Crystal record: Fe3Ag3Se4 (Cm)

Fe3Ag3Se4 was modelled from Fe3Cu3Se4 (Cm; itself made from Cu3Se2 by substitution) by replacing Cu by Ag.

Structure relaxed by PBEsol in the program GPAW. Also run on that structure: revTPSS (VASP). Relaxed separately: the machine-learned potential PET-OMat-S.

Computing times, on virtual CPUs of a shared server
Method | k-points | One run
PBEsol (GPAW) | 5×5×8 | 4.4 min on 8 CPUs
revTPSS (VASP) | 5×5×8 | not given
PET-OMat-S | n/a | under 1 s on 1 CPU
One run is the wall time to compute the 10-atom cell from scratch, at fixed geometry with those k-points, plus any analysis of its bands, orbitals and charges, which differs between methods.

The density of states is a broadened average over interpolated bands, and can be 20% or more from the value at the Fermi level itself. The spins were started parallel, and another order may lie lower.

The crystal is monoclinic (Cm). Its primitive cell in POSCAR format:
Fe3Ag3Se4
1.0
4.9785 -4.6994 0.0967
4.9785 4.6994 0.0967
0.0957 0 4.1003
Fe Ag Se
3 3 4
Direct
0.8589 0.1199 0.817
0.647 0.647 0.1998
0.1199 0.8589 0.817
0.003 0.498 0.9882
0.498 0.003 0.9882
0.3697 0.3697 0.1886
0.7379 0.2863 0.3098
0.7824 0.7824 0.6815
0.1968 0.1968 0.6999
0.2863 0.7379 0.3098

At 0 K, PET-OMat-S finds no imaginary vibration in a supercell of 20 atoms. In PBEsol it is unstable against its elements.

Formation energy (eV/atom): PBEsol gives 0.087, PET-OMat-S gives 0.028
Spin moment per atom (μB): PBEsol gives 0.99, revTPSS gives 1.05
Volume per atom (Å³): PBEsol gives 19.18, PET-OMat-S gives 20.77
Bulk modulus (GPa): PET-OMat-S gives 49
Density of states at E_F (states/eV per atom): PBEsol gives 1.00, revTPSS gives 0.69

It has no band gap in PBEsol, and the states at the Fermi level are mainly Fe d. Local-orbital PBE in the program CP2K has no result, as it didn't converge within the allowed steps.